Relaxed structures: Sc2InC

In Sc2InC, one In atom in 7 was replaced by Zn or Sn. All runs used one cell of 28 atoms, in which the atoms and the lattice relaxed.

Sc2InC (R-3m), relaxed in r2SCAN (VASP):
{"group": "R-3m", "cell": {"a": 3.35, "c": 22.96}, "sites": [["C", "3b", 0, 0, 0.5], ["In", "3a", 0, 0, 0], ["Sc", "6c", 0, 0, 0.2201]]}

Sc2InC (R-3m), relaxed in PBEsol (VASP):
{"group": "R-3m", "cell": {"a": 3.314, "c": 22.758}, "sites": [["C", "3b", 0, 0, 0.5], ["In", "3a", 0, 0, 0], ["Sc", "6c", 0, 0, 0.2202]]}

Zn substituting for In in Sc2InC (R-3m), 1 in 7, relaxed in r2SCAN (VASP):
{"group": "R-3", "cell": {"a": 8.844, "c": 22.847}, "sites": [["C", "3b", 0, 0, 0.5], ["C", "18f", 0.0473, 0.2378, 0.1667], ["In", "18f", 0.0524, 0.2441, 0.6668], ["Sc", "6c", 0, 0, 0.2205], ["Sc", "18f", 0.0477, 0.2386, 0.887], ["Sc", "18f", 0.0477, 0.2381, 0.4462], ["Zn", "3a", 0, 0, 0]]}

Zn substituting for In in Sc2InC (R-3m), 1 in 7, relaxed in PBEsol (VASP):
{"group": "R-3", "cell": {"a": 8.743, "c": 22.668}, "sites": [["C", "3b", 0, 0, 0.5], ["C", "18f", 0.0472, 0.8094, 0.1666], ["In", "18f", 0.0524, 0.8084, 0.6667], ["Sc", "6c", 0, 0, 0.2206], ["Sc", "18f", 0.0476, 0.8091, 0.8871], ["Sc", "18f", 0.0479, 0.8097, 0.4461], ["Zn", "3a", 0, 0, 0]]}

Sn substituting for In in Sc2InC (R-3m), 1 in 7, relaxed in r2SCAN (VASP):
{"group": "R-3", "cell": {"a": 8.877, "c": 22.855}, "sites": [["C", "3b", 0, 0, 0.5], ["C", "18f", 0.0475, 0.8098, 0.1661], ["In", "18f", 0.0469, 0.8092, 0.6665], ["Sc", "6c", 0, 0, 0.22], ["Sc", "18f", 0.0479, 0.8087, 0.8871], ["Sc", "18f", 0.0483, 0.8101, 0.4464], ["Sn", "3a", 0, 0, 0]]}

Sn substituting for In in Sc2InC (R-3m), 1 in 7, relaxed in PBEsol (VASP):
{"group": "R-3", "cell": {"a": 8.778, "c": 22.668}, "sites": [["C", "3b", 0, 0, 0.5], ["C", "18f", 0.0476, 0.8098, 0.1662], ["In", "18f", 0.0469, 0.8092, 0.6665], ["Sc", "6c", 0, 0, 0.2202], ["Sc", "18f", 0.0478, 0.8091, 0.8872], ["Sc", "18f", 0.0483, 0.81, 0.4463], ["Sn", "3a", 0, 0, 0]]}
